Relaxed structures from a DFT study of As on Sb's site in Sb2Se3 (Pnma)

They can include metastable forms and reference structures, such as a clean host or a free molecule. Learned potentials proposed many of the starting structures, and made any amorphous part.

A periodic cell (AsSb23Se36), relaxed in r2SCAN+rVV10:
60
Lattice="0 0 -11.609 0 -11.9659 0 -12.0115 0 0" pbc="T T T"
Sb -4.264 -8.973 -11.175
Sb -4.259 -4.974 -11.171
Sb -4.266 -0.974 -11.175
Se -10.507 -5.024 -10.955
Se -10.499 -9.138 -10.938
Se -10.495 -0.92 -10.924
Se -6.641 -8.974 -10.11
Se -6.639 -4.986 -10.112
Se -6.643 -0.996 -10.11
As -11.415 -11.008 -9.601
Sb -11.673 -7.05 -9.592
Sb -11.68 -2.991 -9.586
Se -3.465 -10.962 -9.367
Se -3.462 -6.976 -9.365
Se -3.464 -2.983 -9.367
Se -9.508 -10.985 -8.072
Se -9.491 -7.012 -8.064
Se -9.495 -2.998 -8.06
Sb -5.627 -10.94 -7.808
Sb -5.62 -6.952 -7.785
Sb -5.622 -2.963 -7.783
Se -0.647 -8.979 -7.302
Se -0.632 -4.99 -7.333
Se -0.638 -0.978 -7.309
Se -4.474 -8.945 -6.422
Se -4.462 -4.949 -6.417
Se -4.471 -0.955 -6.423
Sb -10.26 -5.009 -6.263
Sb -10.289 -8.983 -6.241
Sb -10.283 -1.035 -6.24
Sb -1.744 -10.949 -5.374
Sb -1.728 -6.971 -5.381
Sb -1.729 -2.962 -5.394
Se -7.579 -11.004 -5.188
Se -7.553 -7.011 -5.191
Se -7.554 -3.032 -5.189
Se -11.351 -3.001 -4.354
Se -11.373 -10.972 -4.327
Se -11.351 -6.981 -4.34
Sb -6.411 -9.007 -3.823
Sb -6.388 -5.016 -3.817
Sb -6.412 -1.021 -3.823
Se -2.511 -8.953 -3.573
Se -2.478 -4.963 -3.568
Se -2.506 -0.99 -3.573
Se -8.567 -8.98 -2.24
Se -8.557 -4.995 -2.242
Se -8.567 -1.006 -2.239
Sb -0.371 -8.966 -1.973
Sb -0.329 -4.945 -1.972
Sb -0.37 -0.933 -1.977
Se -5.383 -10.969 -1.5
Se -5.388 -6.983 -1.501
Se -5.388 -2.992 -1.5
Se -1.551 -10.932 -0.617
Se -1.514 -6.938 -0.625
Se -1.52 -2.938 -0.625
Sb -7.765 -10.984 -0.432
Sb -7.762 -6.99 -0.433
Sb -7.761 -3.015 -0.433

A periodic cell (AsSb23Se36, charge +2), relaxed in r2SCAN+rVV10:
60
Lattice="0 0 -11.609 0 -11.9659 0 -12.0115 0 0" pbc="T T T"
Sb -4.273 -4.969 -11.221
Sb -4.253 -0.988 -11.162
Se -11.218 -9.65 -11.128
Sb -4.249 -8.961 -11.149
Se -10.604 -5.044 -10.902
Se -10.477 -1.045 -10.824
Se -6.601 -8.975 -10.078
Se -6.636 -4.975 -10.121
Se -6.62 -0.977 -10.11
Sb -11.804 -3.027 -9.682
Se -3.383 -10.961 -9.369
Se -3.442 -6.963 -9.386
Sb -11.939 -6.916 -9.385
Se -3.446 -2.968 -9.389
As -11.549 -11.351 -9.308
Se -9.573 -7.084 -8.199
Se -9.514 -10.947 -8.112
Se -9.548 -3.004 -8.108
Sb -5.554 -10.936 -7.817
Sb -5.604 -6.941 -7.762
Sb -5.587 -2.952 -7.775
Se -0.659 -5.039 -7.392
Se -0.69 -8.994 -7.279
Se -0.637 -1.043 -7.227
Se -4.455 -8.927 -6.4
Sb -10.203 -4.971 -6.411
Se -4.435 -4.943 -6.403
Se -4.435 -0.966 -6.381
Sb -10.29 -8.978 -6.268
Sb -10.264 -1.091 -6.195
Sb -1.732 -10.977 -5.377
Sb -1.792 -6.929 -5.388
Se -7.585 -10.991 -5.231
Se -7.581 -6.988 -5.238
Se -7.57 -3.027 -5.209
Sb -1.773 -2.917 -5.155
Se -11.379 -6.914 -4.379
Se -11.285 -3.033 -4.367
Se -11.35 -10.956 -4.306
Sb -6.418 -1 -3.85
Sb -6.454 -9 -3.848
Sb -6.414 -5.008 -3.835
Se -2.516 -8.965 -3.583
Se -2.443 -4.932 -3.482
Se -2.397 -0.905 -3.387
Sb -0.224 -8.66 -2.371
Se -8.612 -8.956 -2.247
Se -8.57 -4.997 -2.221
Se -8.579 -0.991 -2.239
Sb -0.091 -0.95 -1.96
Sb -0.246 -4.9 -1.829
Se -5.404 -10.955 -1.553
Se -5.395 -6.979 -1.489
Se -5.378 -2.976 -1.508
Se -1.501 -6.905 -0.727
Se -1.461 -2.864 -0.608
Sb -7.761 -10.965 -0.479
Se -1.099 -10.691 -0.549
Sb -7.761 -6.966 -0.427
Sb -7.738 -3.007 -0.417

A periodic cell (AsSb23Se36, charge -2), relaxed in r2SCAN+rVV10:
60
Lattice="0 0 -11.609 0 -11.9659 0 -12.0115 0 0" pbc="T T T"
Sb -4.206 -8.977 -11.16
Sb -4.297 -4.954 -11.238
Se -10.313 -1.339 -11.185
Sb -4.252 -1.047 -11.244
Se -10.436 -9.064 -10.983
Se -10.459 -5.096 -10.966
Se -6.624 -8.988 -10.15
Se -6.643 -5.005 -10.102
Se -6.669 -1.02 -10.146
Sb -11.678 -3.042 -9.815
Sb -11.648 -7.12 -9.671
As -11.516 -10.74 -9.58
Se -3.444 -10.982 -9.392
Se -3.446 -6.984 -9.381
Se -3.484 -2.986 -9.397
Se -9.6 -10.896 -8.091
Se -9.531 -2.996 -8.051
Se -9.51 -7.036 -8.029
Sb -5.613 -10.941 -7.838
Sb -5.623 -6.934 -7.82
Sb -5.65 -2.958 -7.813
Se -0.669 -5.032 -7.267
Se -0.698 -0.954 -7.273
Se -0.667 -8.965 -7.181
Se -4.457 -4.947 -6.453
Se -4.459 -0.967 -6.458
Se -4.459 -8.955 -6.442
Sb -10.292 -4.976 -6.276
Sb -10.313 -1.009 -6.308
Sb -10.291 -8.972 -6.165
Sb -1.742 -7.031 -5.372
Sb -1.742 -2.946 -5.369
Sb -1.746 -10.975 -5.302
Se -7.532 -11.035 -5.189
Se -7.53 -7.014 -5.198
Se -7.508 -3.024 -5.179
Se -11.346 -2.974 -4.366
Se -11.383 -10.976 -4.24
Se -11.419 -6.94 -4.181
Sb -6.38 -9.018 -3.87
Sb -6.387 -5.008 -3.769
Sb -6.29 -1.059 -3.815
Se -2.558 -8.971 -3.494
Se -2.503 -4.928 -3.523
Se -2.483 -1.021 -3.511
Se -8.543 -8.978 -2.261
Se -8.595 -5.001 -2.268
Se -8.506 -1.013 -2.294
Sb -0.315 -5.01 -2.086
Sb -0.376 -8.998 -1.976
Sb -0.283 -1.013 -1.858
Se -5.324 -3.006 -1.563
Se -5.349 -10.966 -1.528
Se -5.367 -6.985 -1.513
Se -1.475 -10.985 -0.554
Se -1.495 -6.952 -0.611
Sb -7.75 -6.98 -0.455
Sb -7.891 -2.927 -0.452
Se -1.559 -2.928 -0.526
Sb -7.719 -10.973 -0.448

A periodic cell (AsSb23Se36), relaxed in r2SCAN+rVV10:
60
Lattice="0 0 -11.609 0 -11.9659 0 -12.0115 0 0" pbc="T T T"
Sb -4.275 -4.971 -11.191
Sb -4.24 -0.991 -11.156
Sb -4.243 -8.957 -11.147
Se -10.473 -9.001 -10.982
Se -10.488 -5.025 -10.98
Se -10.48 -1.052 -10.98
Se -6.643 -0.939 -10.167
Se -6.638 -9.025 -10.14
Se -6.653 -4.986 -10.114
Sb -11.652 -10.999 -9.627
Sb -11.673 -7.016 -9.64
Sb -11.682 -3.02 -9.637
Se -3.482 -6.967 -9.353
Se -3.481 -2.98 -9.355
Se -3.452 -10.968 -9.344
Se -9.515 -6.986 -8.053
Se -9.522 -3.006 -8.055
Se -9.497 -10.979 -8.048
Sb -5.632 -10.938 -7.785
Sb -5.66 -6.96 -7.807
Sb -5.659 -2.959 -7.807
Se -0.652 -8.972 -7.292
Se -0.664 -4.979 -7.278
Se -0.656 -0.984 -7.293
Se -4.469 -8.929 -6.434
Se -4.52 -4.946 -6.438
Se -4.477 -0.97 -6.426
Sb -10.276 -8.985 -6.252
Sb -10.279 -1.013 -6.253
Sb -10.287 -4.999 -6.246
Sb -1.742 -10.946 -5.363
Sb -1.752 -6.957 -5.365
Sb -1.752 -2.97 -5.359
Se -7.524 -11.004 -5.203
Se -7.584 -7.042 -5.147
Se -7.588 -3.007 -5.15
Se -11.371 -10.968 -4.317
Se -11.378 -6.978 -4.32
Se -11.375 -2.992 -4.317
Sb -6.343 -9.007 -3.85
Sb -6.344 -1.03 -3.862
Sb -6.446 -5.016 -3.762
Se -2.513 -8.958 -3.553
Se -2.526 -4.967 -3.559
Se -2.515 -0.973 -3.552
Se -8.454 -9.115 -2.186
Se -8.574 -4.998 -2.192
Se -8.457 -0.879 -2.183
Sb -0.352 -8.933 -1.982
Sb -0.356 -4.948 -1.997
Sb -0.351 -0.955 -1.98
Se -5.324 -10.971 -1.532
Se -5.372 -6.98 -1.486
Se -5.375 -2.997 -1.497
As -7.549 -11.004 -0.632
Se -1.531 -10.917 -0.627
Se -1.544 -6.931 -0.633
Se -1.544 -2.946 -0.636
Sb -7.74 -7.064 -0.394
Sb -7.734 -2.962 -0.387

A periodic cell (AsSb23Se36, charge +2), relaxed in r2SCAN+rVV10:
60
Lattice="0 0 -11.609 0 -11.9659 0 -12.0115 0 0" pbc="T T T"
Sb -4.21 -4.972 -11.224
Sb -4.166 -8.974 -11.143
Sb -4.17 -0.98 -11.125
Se -10.443 -9.01 -11.005
Se -10.463 -5.025 -11.002
Se -10.451 -1.027 -11.019
Se -6.792 -5.005 -10.286
Se -6.6 -8.968 -10.094
Se -6.607 -0.989 -10.09
Sb -11.674 -10.993 -9.687
Sb -11.643 -2.994 -9.665
Sb -11.64 -7.035 -9.65
Se -3.374 -10.966 -9.341
Se -3.548 -6.867 -9.333
Se -3.577 -3.095 -9.327
Se -9.535 -10.976 -8.087
Se -9.504 -6.98 -8.03
Se -9.509 -2.999 -8.043
Sb -5.637 -10.951 -7.872
Sb -5.678 -6.959 -7.712
Sb -5.717 -2.999 -7.683
Se -0.672 -8.963 -7.307
Se -0.653 -4.972 -7.27
Se -0.68 -0.989 -7.306
Se -4.481 -1.02 -6.455
Se -4.463 -8.916 -6.448
Sb -10.304 -8.989 -6.273
Se -4.559 -4.966 -6.319
Sb -10.307 -1 -6.286
Sb -10.293 -4.994 -6.235
Se -7.47 -11.012 -5.489
Sb -1.772 -10.941 -5.375
Sb -1.744 -6.944 -5.369
Sb -1.745 -2.972 -5.356
Se -7.623 -7.096 -4.976
Se -7.6 -2.948 -5.015
Se -11.431 -10.962 -4.309
Se -11.385 -6.979 -4.309
Se -11.387 -2.975 -4.287
Sb -6.313 -9.124 -3.99
Sb -6.301 -0.918 -3.996
Sb -6.341 -5.022 -3.695
Se -2.54 -8.95 -3.562
Se -2.547 -0.97 -3.559
Se -2.536 -4.967 -3.547
Se -8.557 -9.768 -2.372
Se -8.554 -0.196 -2.349
Se -8.547 -4.99 -2.173
Sb -0.387 -8.93 -1.999
Sb -0.379 -4.951 -1.992
Sb -0.385 -0.964 -2.003
Se -5.374 -7.073 -1.555
Se -5.393 -2.917 -1.54
Se -5.259 -10.965 -1.287
Se -1.55 -10.918 -0.635
Se -1.565 -6.924 -0.601
Se -1.559 -2.962 -0.607
Sb -7.679 -6.944 -0.384
Sb -7.692 -3.074 -0.373
As -7.385 -10.983 -0.18

A periodic cell (AsSb23Se36, charge -2), relaxed in r2SCAN+rVV10:
60
Lattice="0 0 -11.609 0 -11.9659 0 -12.0115 0 0" pbc="T T T"
Sb -4.391 -9.076 -11.356
Sb -4.392 -0.887 -11.361
Se -10.484 -5.03 -10.962
Sb -4.203 -4.972 -11.035
Se -10.45 -9.018 -10.95
Se -10.453 -1.071 -10.925
Se -6.696 -9.025 -10.154
Se -6.66 -4.993 -10.117
Se -6.678 -0.964 -10.141
Sb -11.698 -11.013 -9.708
Sb -11.752 -3.065 -9.658
Sb -11.745 -6.986 -9.634
Se -3.495 -10.955 -9.47
Se -3.452 -6.96 -9.354
Se -3.458 -2.993 -9.348
Se -9.518 -10.979 -8.039
Se -9.55 -6.979 -8.046
Se -9.56 -3.033 -8.041
Sb -5.595 -10.921 -7.802
Sb -5.599 -6.963 -7.802
Sb -5.627 -2.909 -7.831
Se -0.68 -1.003 -7.25
Se -0.67 -8.96 -7.241
Se -0.664 -4.982 -7.181
Se -4.422 -8.948 -6.431
Se -4.536 -4.939 -6.379
Se -4.425 -0.945 -6.446
Sb -10.271 -8.996 -6.27
Sb -10.284 -1.011 -6.268
Sb -10.259 -5.003 -6.216
Sb -1.747 -10.928 -5.297
Sb -1.743 -6.943 -5.299
Sb -1.738 -2.979 -5.343
Se -7.478 -10.994 -5.197
Se -7.56 -7.083 -5.106
Se -7.584 -2.953 -5.112
Se -11.352 -10.971 -4.298
Se -11.375 -2.993 -4.254
Se -11.372 -6.978 -4.242
Sb -6.478 -5.019 -3.812
Sb -6.318 -9.076 -3.71
Sb -6.371 -0.973 -3.728
Se -2.455 -8.961 -3.48
Se -2.533 -4.962 -3.494
Se -2.45 -0.98 -3.499
Se -8.604 -9.13 -2.242
Se -8.598 -4.989 -2.196
Se -8.636 -0.88 -2.23
Sb -0.325 -4.952 -1.992
Sb -0.248 -0.967 -1.994
Sb -0.244 -8.936 -1.939
Se -5.102 -10.968 -1.669
Se -5.427 -6.991 -1.542
Se -5.413 -2.987 -1.526
As -8.296 -10.997 -0.657
Se -1.422 -10.936 -0.558
Se -1.492 -6.966 -0.604
Se -1.497 -2.942 -0.612
Sb -7.743 -7.093 -0.382
Sb -7.741 -2.96 -0.376

A periodic cell (AsSb23Se36, charge +2), relaxed in r2SCAN+rVV10:
60
Lattice="0 0 -11.609 0 -11.9659 0 -12.0115 0 0" pbc="T T T"
Sb -4.248 -4.999 -11.164
Se -10.363 -1.033 -11.063
Sb -4.2 -0.952 -11.103
Se -10.423 -9.018 -10.978
Sb -4.111 -8.937 -11.044
Se -10.457 -5.058 -11.011
Se -6.68 -9.134 -10.276
Se -6.679 -4.941 -10.13
Se -6.608 -0.973 -10.094
Sb -11.596 -11.035 -9.681
Sb -11.662 -7.033 -9.657
Sb -11.574 -3 -9.718
Se -3.446 -10.965 -9.276
Se -3.629 -6.986 -9.27
Se -3.508 -3.021 -9.309
Sb -5.809 -2.902 -8.079
Se -9.487 -10.996 -8.019
Se -9.531 -6.991 -8.021
Se -9.483 -3.01 -8.022
Sb -5.692 -10.926 -7.732
Sb -5.843 -6.951 -7.541
Se -0.66 -8.992 -7.298
Se -0.685 -4.978 -7.311
Se -0.679 -1.011 -7.298
Se -4.526 -0.972 -6.483
Se -4.469 -8.911 -6.384
Se -4.77 -4.894 -6.371
Sb -10.321 -1.002 -6.252
Sb -10.306 -8.988 -6.234
Sb -10.334 -5.009 -6.244
Sb -1.747 -10.957 -5.38
Sb -1.78 -6.992 -5.39
Sb -1.813 -2.994 -5.422
Se -7.463 -10.99 -5.148
Se -7.535 -7.062 -5.035
Se -7.664 -2.91 -4.765
Se -11.399 -10.988 -4.295
Se -11.422 -6.985 -4.309
Se -11.487 -3.01 -4.304
Sb -6.043 -0.912 -3.934
Sb -6.226 -9.024 -3.832
Se -2.517 -8.976 -3.552
Sb -6.241 -5.123 -3.554
Se -2.589 -4.998 -3.58
Se -2.561 -0.986 -3.571
Se -8.53 -1.67 -2.895
Se -8.404 -9.117 -2.153
Se -8.536 -5.115 -2.191
Sb -0.372 -8.959 -1.986
Sb -0.442 -4.976 -2.018
Sb -0.408 -0.996 -1.988
Se -5.293 -10.995 -1.492
Se -5.345 -7.007 -1.454
Se -5.307 -3.036 -1.51
Se -1.538 -10.939 -0.598
Se -1.568 -6.98 -0.596
Se -1.566 -2.974 -0.597
Sb -7.7 -3.105 -0.498
As -7.42 -10.735 -0.435
Sb -7.766 -7.061 -0.42

A periodic cell (AsSb23Se36, charge -2), relaxed in r2SCAN+rVV10:
60
Lattice="0 0 -11.609 0 -11.9659 0 -12.0115 0 0" pbc="T T T"
Sb -4.778 -9.183 -11.17
Se -10.467 -8.988 -10.954
Sb -4.232 -5.069 -11.038
Sb -4.146 -1.115 -11.031
Se -10.49 -4.999 -10.924
Se -10.466 -1.022 -10.928
Se -6.586 -0.883 -10.227
Se -6.605 -4.933 -10.001
Sb -11.688 -10.979 -9.629
Se -6.788 -8.73 -9.567
Sb -11.693 -7.003 -9.615
Sb -11.733 -2.986 -9.613
Se -3.49 -11.01 -9.326
Se -3.395 -6.951 -9.292
Se -3.411 -2.987 -9.25
Se -9.524 -10.96 -8.033
Se -9.529 -6.949 -8.03
Se -9.565 -2.973 -8.04
Sb -5.599 -6.934 -7.87
Sb -5.623 -10.959 -7.708
Sb -5.635 -2.929 -7.606
Se -0.649 -8.947 -7.254
Se -0.677 -4.964 -7.253
Se -0.656 -0.96 -7.262
Se -4.443 -8.964 -6.418
Se -4.445 -0.929 -6.289
Sb -10.253 -8.953 -6.247
Sb -10.254 -4.915 -6.2
Se -4.376 -4.734 -6.232
Sb -10.294 -0.979 -6.207
Sb -1.767 -3.016 -5.355
Sb -1.753 -10.932 -5.3
Sb -1.717 -6.943 -5.343
Se -7.658 -3.28 -5.347
Se -7.587 -7.086 -5.198
Se -7.547 -10.97 -5.132
Se -11.359 -10.949 -4.285
Se -11.36 -6.967 -4.274
Se -11.353 -2.963 -4.289
Sb -6.316 -9.002 -3.869
Sb -6.395 -5.055 -3.936
Sb -6.444 -1.061 -3.7
Se -2.474 -8.932 -3.504
Se -2.461 -4.96 -3.503
Se -2.469 -0.979 -3.514
Se -8.573 -4.999 -2.254
Se -8.609 -1.013 -2.24
Se -5.138 -11.254 -2.057
Se -8.341 -9.042 -2.091
Sb -0.277 -4.945 -1.962
Sb -0.297 -0.927 -1.953
Sb -0.308 -8.913 -1.924
Se -5.367 -3.029 -1.524
Se -5.366 -6.992 -1.359
Se -1.512 -10.904 -0.588
Se -1.53 -6.911 -0.613
Se -1.498 -2.932 -0.628
As -6.93 -10.723 -0.543
Sb -7.798 -6.878 -0.467
Sb -7.743 -2.839 -0.501

A periodic cell (AsSb47Se72), relaxed in r2SCAN+rVV10:
120
Lattice="0 11.9659 11.609 0 11.9659 -11.609 -12.0115 0 11.609" pbc="T T T"
Se -0.626 10.965 -7.305
Se -0.626 14.952 -7.305
Sb -1.728 8.975 -5.361
Sb -1.723 12.961 -5.359
Sb -6.354 10.953 -3.819
Se -2.516 6.978 -3.556
Se -2.512 10.968 -3.548
Se -2.511 14.952 -3.549
Se -8.525 10.957 -2.253
Sb -0.344 2.986 -1.988
Sb -0.344 6.976 -1.99
Sb -0.338 10.965 -1.982
Sb -0.336 14.95 -1.984
Sb -0.342 18.94 -1.992
Se -5.359 8.957 -1.498
Se -5.356 12.958 -1.497
Se -5.36 16.957 -1.498
Se -1.521 4.983 -0.629
Se -1.523 8.973 -0.628
Se -1.515 12.96 -0.626
Se -1.521 16.945 -0.63
Se -1.52 20.933 -0.628
Sb -7.748 8.942 -0.456
Sb -7.738 12.95 -0.443
Sb -4.248 6.975 0.429
Sb -4.254 10.967 0.434
Sb -4.257 14.958 0.435
Sb -4.247 18.953 0.427
Se -10.462 10.963 0.625
Se -6.631 6.962 1.488
Se -6.632 10.961 1.492
Se -6.634 14.956 1.493
Sb -11.64 12.96 1.984
Se -3.472 8.97 2.245
Se -3.461 12.96 2.239
Se -3.473 16.954 2.244
Se -3.463 4.98 2.255
Se -3.466 20.941 2.253
Se -9.465 12.958 3.546
Se -9.466 8.967 3.552
Se -9.465 16.951 3.551
Sb -5.65 4.974 3.804
Sb -5.636 8.965 3.809
Sb -5.637 12.963 3.796
Sb -5.633 16.96 3.812
Sb -5.65 20.952 3.807
Se -0.626 6.978 4.308
Se -0.623 10.968 4.306
Se -0.624 14.95 4.307
Se -0.627 18.941 4.31
Se -4.458 2.991 5.182
Se -4.47 6.972 5.173
Se -4.453 10.962 5.163
Se -4.452 14.959 5.162
Se -4.467 18.952 5.171
Se -4.457 22.925 5.184
Sb -10.256 6.97 5.361
Sb -10.255 10.962 5.354
Sb -10.255 14.954 5.354
Sb -10.256 18.946 5.361
Sb -1.728 4.981 6.248
Sb -1.727 8.971 6.242
Sb -1.724 12.962 6.245
Sb -1.728 16.948 6.243
Se -7.532 0.991 6.436
Se -7.532 4.985 6.434
Se -7.502 12.957 6.409
Se -7.534 20.926 6.435
Se -7.554 8.997 6.468
Se -7.554 16.916 6.467
Se -11.359 4.985 7.302
Se -11.354 8.969 7.297
Se -11.351 12.96 7.3
Se -11.353 16.949 7.296
Sb -6.354 2.987 7.792
Sb -6.368 6.98 7.812
Sb -6.296 10.969 7.751
Sb -6.303 14.94 7.761
Sb -6.369 18.925 7.814
Se -2.516 6.976 8.053
Se -2.516 10.965 8.055
Se -2.518 14.953 8.056
Se -8.526 2.986 9.356
Se -8.524 7.002 9.375
Se -8.434 11.081 9.403
Se -8.444 14.832 9.402
Se -8.523 18.905 9.378
Sb -0.344 10.964 9.622
Se -5.336 8.98 10.119
Se -5.335 12.956 10.089
Se -5.337 16.935 10.123
As -7.575 12.942 10.942
Se -1.528 12.958 10.975
Sb -7.75 4.994 11.151
Sb -7.691 9.026 11.228
Sb -7.695 16.865 11.228
Sb -4.237 10.963 12.068
Sb -4.238 14.961 12.077
Se -10.462 2.99 12.234
Se -10.455 6.983 12.232
Se -10.434 10.969 12.226
Se -10.435 14.952 12.225
Se -10.456 18.939 12.233
Se -6.632 6.988 13.095
Se -6.632 11.011 13.072
Se -6.626 14.91 13.09
Sb -11.635 4.991 13.591
Sb -11.63 8.989 13.582
Sb -11.612 12.961 13.583
Sb -11.629 16.935 13.58
Sb -11.637 20.933 13.593
Se -3.457 12.957 13.879
Se -9.465 8.972 15.16
Se -9.457 12.96 15.168
Se -9.464 16.945 15.159
Sb -5.628 12.963 15.441
Sb -10.253 10.965 16.969
Sb -10.253 14.953 16.969
Se -11.358 8.969 18.909
Se -11.355 12.959 18.91

A periodic cell (AsSb47Se72, charge +2), relaxed in r2SCAN+rVV10:
120
Lattice="0 11.9659 11.609 0 11.9659 -11.609 -12.0115 0 11.609" pbc="T T T"
Se -0.651 10.969 -7.323
Se -0.64 14.963 -7.315
Sb -1.761 8.955 -5.377
Sb -1.737 12.97 -5.348
Sb -6.335 10.939 -3.822
Se -2.549 6.97 -3.572
Se -2.548 10.967 -3.565
Se -2.525 14.965 -3.543
Se -8.505 10.942 -2.239
Sb -0.359 2.987 -1.976
Sb -0.392 6.978 -2.006
Sb -0.364 10.959 -2.026
Sb -0.352 14.955 -2
Sb -0.367 18.934 -1.978
Se -5.384 16.929 -1.541
Se -5.327 8.96 -1.424
Se -5.333 12.923 -1.439
Se -1.545 4.984 -0.608
Se -1.536 8.98 -0.624
Se -1.509 12.962 -0.626
Se -1.514 16.946 -0.599
Se -1.515 20.927 -0.586
Sb -7.754 12.921 -0.456
Sb -7.733 8.986 -0.402
Sb -4.255 10.954 0.386
Sb -4.219 18.977 0.434
Sb -4.249 6.931 0.472
Se -10.451 10.971 0.627
Sb -4.176 14.906 0.568
Se -6.595 10.949 1.549
Se -6.61 14.953 1.507
Se -6.625 6.984 1.568
Sb -11.63 12.967 2.003
Se -3.58 4.908 2.318
Se -3.455 8.961 2.289
Se -3.448 12.961 2.303
Se -3.472 16.981 2.278
Se -3.479 20.937 2.26
Sb -5.684 8.923 3.604
Se -9.423 8.975 3.599
Se -9.456 12.972 3.563
Se -9.485 16.967 3.551
Sb -5.658 12.999 3.838
Sb -5.649 16.974 3.84
Sb -5.703 20.979 3.768
Sb -5.743 4.952 4.032
Se -0.654 7.004 4.295
Se -0.651 10.97 4.315
Se -0.624 14.937 4.313
Se -0.62 18.935 4.308
Se -4.484 22.935 5.149
Se -4.6 6.977 5.211
Se -4.522 10.987 5.178
Se -4.443 15.003 5.182
Se -4.492 18.979 5.17
Se -4.466 2.947 5.25
Sb -10.288 10.986 5.339
Sb -10.287 18.976 5.346
Sb -10.27 6.953 5.381
Sb -10.281 14.994 5.35
Sb -1.741 8.985 6.224
Sb -1.719 12.952 6.237
Sb -1.724 16.917 6.233
Sb -1.753 5.003 6.25
Se -7.551 0.931 6.441
Se -7.556 20.949 6.421
Se -7.496 4.929 6.544
Se -7.471 13.081 6.457
Se -7.55 16.974 6.453
Se -7.774 9.248 6.955
Se -11.36 4.975 7.307
Se -11.412 8.968 7.305
Se -11.374 12.976 7.317
Se -11.374 16.968 7.289
Sb -6.075 11.167 7.645
Sb -6.314 18.979 7.71
Sb -6.329 2.9 7.785
Sb -6.234 15.053 7.757
Se -2.541 6.977 8.062
Se -2.525 10.967 8.061
Se -2.519 14.955 8.058
Sb -6.271 6.833 8.162
Se -8.537 10.471 8.882
Se -8.499 18.999 9.331
Se -8.517 2.915 9.384
Se -8.395 14.945 9.416
Se -8.549 6.879 9.455
Sb -0.365 10.961 9.641
Se -5.33 8.951 10.102
Se -5.325 13.016 10.1
Se -5.324 17.008 10.154
Se -1.527 12.964 11.006
Sb -7.764 17.047 11.082
Sb -7.75 4.863 11.247
Sb -7.693 8.901 11.193
As -7.439 13.279 11.161
Se -10.36 10.983 12.149
Sb -4.229 11.002 12.136
Sb -4.177 15.001 12.066
Se -10.474 3.011 12.247
Se -10.46 6.978 12.218
Se -10.401 14.959 12.216
Se -10.43 18.931 12.24
Se -6.702 14.858 12.918
Se -6.638 6.982 13.069
Se -6.63 10.999 13.112
Sb -11.585 9.023 13.509
Sb -11.569 12.951 13.519
Sb -11.666 5.003 13.604
Sb -11.605 16.934 13.586
Sb -11.587 20.935 13.604
Se -3.479 12.992 13.894
Se -9.463 8.99 15.151
Se -9.454 12.953 15.17
Se -9.454 16.947 15.196
Sb -5.681 12.94 15.459
Sb -10.274 10.976 16.963
Sb -10.258 14.943 16.983
Se -11.387 8.974 18.905
Se -11.363 12.954 18.925
